Relaxed structures: CoPtAl2

In CoPtAl2, one Co atom in 8 was replaced by Mn, Fe or Cu. All runs used one cell of 32 atoms, in which the atoms and the lattice relaxed.

Mn substituting for Co in CoPtAl2 (P4/mmm), 1 in 8, spin-polarized, relaxed in PBEsol (VASP):
{"group": "I4/mmm", "cell": {"a": 8.413, "c": 11.608}, "sites": [["Al", "16n", 0, 0.249, 0.1142], ["Al", "16n", 0, 0.25, 0.386], ["Co", "2b", 0, 0, 0.5], ["Co", "4c", 0, 0.5, 0], ["Co", "8h", 0.2498, 0.2498, 0], ["Mn", "2a", 0, 0, 0], ["Pt", "4d", 0, 0.5, 0.25], ["Pt", "4e", 0, 0, 0.2523], ["Pt", "8f", 0.25, 0.25, 0.25]]}

Fe substituting for Co in CoPtAl2 (P4/mmm), 1 in 8, spin-polarized, relaxed in PBEsol (VASP):
{"group": "I4/mmm", "cell": {"a": 8.375, "c": 11.703}, "sites": [["Al", "16n", 0, 0.2493, 0.1137], ["Al", "16n", 0, 0.2498, 0.386], ["Co", "2b", 0, 0, 0.5], ["Co", "4c", 0, 0.5, 0], ["Co", "8h", 0.2499, 0.2499, 0], ["Fe", "2a", 0, 0, 0], ["Pt", "4d", 0, 0.5, 0.25], ["Pt", "4e", 0, 0, 0.2497], ["Pt", "8f", 0.25, 0.25, 0.25]]}

Cu substituting for Co in CoPtAl2 (P4/mmm), 1 in 8, spin-polarized, relaxed in PBEsol (VASP):
{"group": "I4/mmm", "cell": {"a": 8.407, "c": 11.691}, "sites": [["Al", "16n", 0, 0.2491, 0.386], ["Al", "16n", 0, 0.2527, 0.1153], ["Co", "2b", 0, 0, 0.5], ["Co", "4c", 0, 0.5, 0], ["Co", "8h", 0.249, 0.249, 0.5], ["Cu", "2a", 0, 0, 0], ["Pt", "4d", 0, 0.5, 0.25], ["Pt", "4e", 0, 0, 0.2518], ["Pt", "8f", 0.25, 0.25, 0.25]]}
